WGeV (I4mm)

WGeV was built from WGeSi (I4mm; itself made from WSi2 by substitution) by replacing Si by V.

The geometry is from PBE (VASP, 500 eV cutoff) under symmetry constraints. Values from the machine-learned potential SevenNet-l3i5 follow a separate relaxation.

Computing times, on virtual CPUs of a shared server
Method | k-points | One run
PBE (VASP) | 12×12×12 | 76 s on 1 CPU
SevenNet-l3i5 | n/a | under 1 s on 1 CPU
One run is the wall time to compute the 3-atom cell from scratch, at fixed geometry with those k-points, plus any analysis of its bands, orbitals and charges, which differs between methods.

The density of states is a broadened average over interpolated bands, and can be 20% or more from the value at the Fermi level itself. The Fermi velocity is from interpolated bands, which at times puts it 10 to 20% too low.

data_WGeV
_symmetry_space_group_name_H-M 'I4mm'
_symmetry_Int_Tables_number 107
_cell_length_a 3.251
_cell_length_b 3.251
_cell_length_c 8.362
_cell_angle_alpha 90
_cell_angle_beta 90
_cell_angle_gamma 90
loop_
_atom_site_label
_atom_site_fract_x
_atom_site_fract_y
_atom_site_fract_z
V1 0 0 0.664
Ge1 0 0 0.3317
W1 0 0 0.0043

Property | PBE | SevenNet-l3i5
Formation energy (eV/atom) | −0.018 | −0.120
Volume per atom (Å³) | 14.73 | 14.64
Bulk modulus (GPa) | n/a | 172
Density of states at E_F (states/eV per atom) | 0.95 | n/a
Mean Fermi velocity (10⁵ m/s) | 3.3 | n/a

It has no band gap in PBE, and the states at the Fermi level are mainly V d and W d.

At 0 K, SevenNet-l3i5 finds no imaginary vibration in a supercell of 24 atoms.